Crystal record: Mn2AgO4 (Fd-3m)

The starting structure is that of LiTi2O4 (Fd-3m), with Ti replaced by Mn, and Li replaced by Ag.

VASP relaxed the atoms and the lattice in PBE+U, with PBE PAW potentials (O, Mn_pv, Ag), a 520 eV cutoff, Gaussian smearing of 0.05 eV, U = 3.9 eV on Mn d and 5×5×5 k-points along the computed cell's own vectors. r2SCAN was run once at that geometry, with no U, from the same starting spins. The spins are collinear and spin–orbit coupling is left out, so no moment has an orbital part. An atom's moment is the part within a sphere round it, so the atoms' moments needn't add up to the cell's. In a test, such moments on V to Ni lay typically 0.2 to 0.4 μB from measured ordered moments. In a test, a search of spin orders like the one below ended with antiparallel spins for three in four known antiferromagnets, and with parallel ones for seven in eight ferromagnets.

Computing times, on virtual CPUs of a shared Intel Xeon server
Method | k-points | Work | Runs | Total CPU time
PBE+U (VASP) | 5×5×5 | 1 cell of 14 atoms, relaxed | 5 | 2.5 h
r2SCAN (VASP) | 5×5×5 | 1 cell of 14 atoms, fixed geometry | 1 | 12 min
A total includes any relaxation, mostly from another method's geometry, and further runs for band edges, spin states, other properties or references, whose cells and meshes can differ.

A machine-learned potential finds that the relaxed structure, once disturbed, distorts and gains about 16 meV per atom or more. In a metal, r2SCAN tends to overstate moments. The PBE+U formation energy is against the pure elements, each relaxed by the same method but with no U on Mn. It includes the fitted corrections of Wang et al. (2021) that the Materials Project uses: −0.687 eV for each O and −1.668 eV for each Mn. In a test on known compounds, such values lay typically 0.05 eV per atom from measured enthalpies, and over 0.18 in one case of ten. It doesn't show whether the crystal is stable against other compounds.

Net spin moment of the 14-atom cell: PBE+U gives 14.00 μB, r2SCAN gives 14.00 μB
Formation energy: PBE+U gives −1.532 eV/atom
Volume: PBE+U gives 12.17 Å³ per atom

In PBE+U the state given has parallel spins, and no gap or one of under 0.1 eV. Its spins started with sizes of 5 μB on Mn. The crystal was first relaxed from a start with parallel spins, and two other patterns of signs were then tried at that geometry. The first state is the one given. The nearest other had antiparallel spins that cancel, and lay 70 meV per atom of Mn above it. An order that wasn't tried may lie lower. The relaxation kept the symmetry of the atoms and their starting spins. Any distortions of under 0.02 Å were then averaged out.

The crystal is cubic, Fd-3m (No. 227, origin choice 1), with a = 8.800 Å. These and the sites are of the conventional cell, and the computed one has 14 atoms.

Element | Site | Position | Spin moment in PBE+U (μB) | Spin moment in r2SCAN (μB)
O | 32e | 0.1049, 0.1049, 0.3951 | −0.19 | −0.09
Mn | 16d | 0.1250, 0.1250, 0.6250 | 3.91 | 3.63
Ag | 8a | 0, 0, 0 | −0.18 | −0.10